Relaxed structures: BaTiO3

Shear strain was applied to BaTiO3 between [001] and [010]. The strain is the decrease of the right angle between them, in hundredths of a radian. Only the atoms relaxed in the strained cells.

BaTiO3 (Amm2), relaxed in PBEsol+D3(BJ)-ATM (our DFT code):
{"group": "Amm2", "cell": {"a": 3.937, "b": 5.603, "c": 5.613}, "sites": [["Ba", "2a", 0, 0, 0.0058], ["O", "2a", 0, 0, 0.4947], ["O", "4e", 0.5, 0.2474, 0.7431], ["Ti", "2b", 0.5, 0, 0.5159]]}

BaTiO3 (Amm2), +1.8% shear strain between [001] and [010], relaxed in HSE06 (our DFT code):
{"group": "Pm", "cell": {"a": 4.015, "b": 3.942, "c": 4.088, "beta": 90.42}, "sites": [["Ba", "1a", 0.0088, 0, 0.9868], ["O", "1a", 0.4913, 0, 0.5099], ["O", "1b", 0.4966, 0.5, 0.0249], ["O", "1b", 0.9828, 0.5, 0.5063], ["Ti", "1b", 0.5233, 0.5, 0.4693]]}

BaTiO3 (Amm2), +1.8% shear strain between [001] and [010], relaxed in PBEsol (VASP):
{"group": "Pm", "cell": {"a": 3.969, "b": 3.954, "c": 4.041, "beta": 90.18}, "sites": [["Ba", "1a", 0.0052, 0, 0.9899], ["O", "1a", 0.4948, 0, 0.5077], ["O", "1b", 0.4972, 0.5, 0.0167], ["O", "1b", 0.9917, 0.5, 0.5071], ["Ti", "1b", 0.5139, 0.5, 0.4757]]}

BaTiO3 (Amm2), +1.8% shear strain between [001] and [010], relaxed in r2SCAN (our DFT code):
{"group": "Pm", "cell": {"a": 4.017, "b": 3.963, "c": 4.09, "beta": 90.32}, "sites": [["Ba", "1a", 0.0075, 0, 0.9883], ["O", "1a", 0.4925, 0, 0.5089], ["O", "1b", 0.4968, 0.5, 0.0223], ["O", "1b", 0.9853, 0.5, 0.5064], ["Ti", "1b", 0.5207, 0.5, 0.4712]]}

BaTiO3 (Amm2), +1.8% shear strain between [001] and [010], relaxed in PBEsol+D3(BJ)-ATM (our DFT code):
{"group": "Pm", "cell": {"a": 3.932, "b": 3.936, "c": 4.003, "beta": 90.11}, "sites": [["Ba", "1a", 0.9965, 0, 0.0085], ["O", "1a", 0.5034, 0, 0.4934], ["O", "1b", 0.0052, 0.5, 0.4932], ["O", "1b", 0.5018, 0.5, 0.9859], ["Ti", "1b", 0.4903, 0.5, 0.5219]]}

BaTiO3 (Amm2), +3.6% shear strain between [001] and [010], relaxed in HSE06 (our DFT code):
{"group": "Pm", "cell": {"a": 3.978, "b": 3.942, "c": 4.124, "beta": 90.42}, "sites": [["Ba", "1a", 0.0067, 0, 0.9843], ["O", "1a", 0.4925, 0, 0.5101], ["O", "1b", 0.4978, 0.5, 0.0287], ["O", "1b", 0.987, 0.5, 0.508], ["Ti", "1b", 0.5187, 0.5, 0.466]]}

BaTiO3 (Amm2), +3.6% shear strain between [001] and [010], relaxed in r2SCAN (our DFT code):
{"group": "Pm", "cell": {"a": 3.98, "b": 3.963, "c": 4.126, "beta": 90.32}, "sites": [["Ba", "1a", 0.0049, 0, 0.9861], ["O", "1a", 0.4947, 0, 0.509], ["O", "1b", 0.4983, 0.5, 0.0259], ["O", "1b", 0.9911, 0.5, 0.5083], ["Ti", "1b", 0.5139, 0.5, 0.4679]]}

BaTiO3 (Amm2), +5.4% shear strain between [001] and [010], relaxed in HSE06 (our DFT code):
{"group": "Pm", "cell": {"a": 3.942, "b": 3.942, "c": 4.161, "beta": 90.42}, "sites": [["Ba", "1a", 0.0043, 0, 0.982], ["O", "1a", 0.4951, 0, 0.5099], ["O", "1b", 0.499, 0.5, 0.0317], ["O", "1b", 0.9925, 0.5, 0.5102], ["Ti", "1b", 0.5119, 0.5, 0.4634]]}
